Crystal record: LaCuCoGe2 (I-4m2)

The starting structure is that of LaCo2Si2 (I4/mmm), with Si replaced by Ge and half of the Co replaced by Cu in one ordered arrangement.

PBEsol: plane-wave DFT (VASP), gave the structure
PET-OMat-S: machine-learned potential, relaxed for itself

Computing times, on virtual CPUs of a shared server
Method | k-points | One run
PBEsol (VASP) | 9×9×9 | 2.3 min on 4 CPUs
PET-OMat-S | n/a | under 1 s on 1 CPU
One run is the wall time to compute the 5-atom cell from scratch, at fixed geometry with those k-points, plus any analysis of its bands, orbitals and charges, which differs between methods.

The density of states is a broadened average over interpolated bands, and can be 20% or more from the value at the Fermi level itself. Bulk LaCuCoGe2 was computed with parallel spins. At its relaxed geometry under PBEsol, one antiparallel start ends within 15 meV per magnetic atom, so the true order is left open.

Tetragonal, I-4m2 (No. 119), with a = 4.141 Å, c = 10.020 Å
Co 2c (0, 1/2, 1/4)
Cu 2d (1/2, 0, 1/4)
Ge 4e (0, 0, 0.3691)
La 2a (0, 0, 0)

At 0 K, PET-OMat-S finds no imaginary vibration in a supercell of 40 atoms.

Property | PBEsol | PET-OMat-S
Formation energy (eV/atom) | −0.556 | −0.520
Spin moment per atom (μB) | 0.19 | n/a
Volume per atom (Å³) | 17.18 | 17.89
Bulk modulus (GPa) | n/a | 98
Density of states at E_F (states/eV per atom) | 0.74 | n/a

It has no band gap in PBEsol.